Relaxed structures: HfZr2TiO8

One point defect at a time was put into HfZr2TiO8: O vacancy (next to 1 Ti and 2 Zr); Hf-on-Zr antisite. The perfect cell has 36 atoms. Its lattice was held, and the atoms relaxed.

HfZr2TiO8 (C222), relaxed in r2SCAN+rVV10:
{"group": "C222", "cell": {"a": 5.568, "b": 10.385, "c": 5.575}, "sites": [["Hf", "2d", 0, 0, 0.5], ["O", "4g", 0, 0.3057, 0], ["O", "4h", 0, 0.2005, 0.5], ["O", "8l", 0.2435, 0.4589, 0.7585], ["Ti", "2b", 0, 0.5, 0], ["Zr", "4k", 0.25, 0.25, 0.755]]}

A neutral O vacancy (next to 1 Ti and 2 Zr) in HfZr2TiO8 (C222), 36-atom cell, relaxed in r2SCAN+rVV10:
35
Lattice="-5.5754 5.5683 0 -5.5754 -2.7841 -5.1923 -5.5754 -2.7841 5.1923" pbc="T T T"
Hf -8.362 0.003 -5.184
O -5.642 -2.722 -3.17
O -8.282 -0.048 -3.099
Zr -9.779 -1.397 -2.584
Zr -4.241 -1.371 -2.596
Zr -12.527 1.385 -2.598
Zr -6.91 1.371 -2.596
O -8.376 -2.808 -2.069
O -8.363 2.784 -2.118
O -11.114 0.04 -2.019
O -4.241 -1.32 -0.494
O -6.91 1.32 -0.494
O -9.774 -1.329 -0.424
O -12.516 1.331 -0.414
Hf -8.363 2.784 -0.051
Hf -8.364 -2.787 0.008
Ti -11.14 -0.006 -0.003
Ti -5.575 0 0.011
Ti -0.011 0.006 -0.003
O -9.841 -4.187 0.42
O -12.461 -1.381 0.42
O -9.815 1.386 0.419
O -6.912 4.182 0.419
O -6.904 -1.375 0.451
O -4.246 1.375 0.451
O -11.084 -0.062 2.023
O -8.444 -2.737 2.093
O -5.575 0 2.116
O -8.363 2.784 2.053
Zr -6.948 -1.388 2.608
Zr -9.775 1.399 2.595
O -8.35 0.024 3.123
O -11.188 2.744 3.173
O -6.952 -1.455 4.768
O -9.785 1.453 4.778

A neutral Hf-on-Zr antisite in HfZr2TiO8 (C222), 36-atom cell, relaxed in r2SCAN:
36
Lattice="-5.5816 5.5747 0 -5.5816 -2.7873 -5.2128 -5.5816 -2.7873 5.2128" pbc="T T T"
Ti -5.582 -2.788 -5.207
O -11.166 2.784 -3.174
O -8.369 0.002 -3.129
Zr -9.796 -1.393 -2.613
Zr -4.216 -1.397 -2.602
Hf -12.533 1.394 -2.605
Zr -6.947 1.397 -2.606
O -8.37 -2.792 -2.096
O -8.365 2.793 -2.079
O -11.166 0.004 -2.037
O -5.577 0.005 -2.022
O -12.511 1.358 -0.453
O -9.816 -1.357 -0.442
O -4.233 -1.357 -0.431
O -6.929 1.358 -0.432
Hf -13.952 -2.787 0
Hf -8.373 -2.789 -0.007
Ti -11.162 0.001 -0.007
Ti -5.582 -0.001 0.001
Hf -8.37 2.789 0.007
O -9.818 -4.222 0.436
O -12.51 -1.353 0.43
O -6.932 -1.36 0.43
O -9.813 1.36 0.435
O -4.233 1.358 0.432
O -6.929 4.217 0.457
O -11.163 0.003 2.017
O -5.583 -0.004 2.021
O -8.372 -2.791 2.079
O -8.369 2.792 2.097
Zr -6.952 -1.398 2.605
Zr -9.794 1.396 2.609
O -8.375 -0.003 3.127
O -11.17 2.781 3.195
O -6.93 -1.432 4.781
O -9.816 1.43 4.781

A neutral Hf-on-Zr antisite in HfZr2TiO8 (C222), 36-atom cell, relaxed in PBEsol:
36
Lattice="-5.5648 5.5579 0 -5.5648 -2.779 -5.1964 -5.5648 -2.779 5.1964" pbc="T T T"
Ti -5.565 -2.779 -5.191
O -11.131 2.777 -3.166
O -8.344 0.002 -3.116
Zr -9.767 -1.389 -2.605
Zr -4.203 -1.392 -2.594
Hf -12.495 1.39 -2.597
Zr -6.926 1.392 -2.598
O -8.346 -2.782 -2.091
O -8.34 2.785 -2.076
O -11.131 0.003 -2.029
O -5.56 0.005 -2.016
O -12.473 1.354 -0.451
O -9.787 -1.352 -0.442
O -4.221 -1.353 -0.432
O -6.909 1.353 -0.433
Hf -13.91 -2.778 0
Hf -8.348 -2.78 -0.006
Ti -11.128 0 -0.005
Ti -5.566 -0.001 0.001
Hf -8.345 2.78 0.006
O -9.789 -4.208 0.437
O -6.911 -1.355 0.432
O -12.472 -1.35 0.431
O -9.784 1.355 0.436
O -4.221 1.354 0.433
O -6.908 4.204 0.454
O -11.13 0.003 2.012
O -5.566 -0.004 2.016
O -8.347 -2.782 2.076
O -8.345 2.782 2.093
Zr -6.931 -1.393 2.597
Zr -9.765 1.391 2.6
O -8.35 -0.004 3.114
O -11.136 2.773 3.184
O -6.909 -1.427 4.763
O -9.786 1.426 4.764

A neutral Hf-on-Zr antisite in HfZr2TiO8 (C222), 36-atom cell, relaxed in r2SCAN+rVV10:
36
Lattice="-5.5754 5.5683 0 -5.5754 -2.7841 -5.1923 -5.5754 -2.7841 5.1923" pbc="T T T"
Ti -5.576 -2.785 -5.186
O -11.154 2.781 -3.159
O -8.36 0.002 -3.111
Zr -9.786 -1.391 -2.603
Zr -4.211 -1.395 -2.592
Hf -12.519 1.393 -2.595
Zr -6.939 1.395 -2.596
O -8.361 -2.789 -2.093
O -8.356 2.79 -2.076
O -11.153 0.005 -2.032
O -5.571 0.005 -2.017
O -9.805 -1.355 -0.435
O -4.228 -1.356 -0.424
O -12.498 1.357 -0.446
O -6.922 1.356 -0.425
Hf -13.937 -2.783 0
Hf -8.364 -2.786 -0.007
Ti -11.15 0.001 -0.007
Ti -5.576 -0.001 0.001
Hf -8.361 2.785 0.007
O -9.807 -4.217 0.43
O -12.496 -1.352 0.423
O -6.925 -1.358 0.423
O -9.802 1.359 0.428
O -4.229 1.357 0.425
O -6.921 4.212 0.45
O -11.151 0.003 2.012
O -5.576 -0.004 2.016
O -8.363 -2.788 2.075
O -8.36 2.788 2.094
Zr -6.944 -1.396 2.595
Zr -9.784 1.394 2.598
O -8.365 -0.004 3.11
O -11.158 2.778 3.18
O -6.923 -1.43 4.767
O -9.805 1.428 4.768
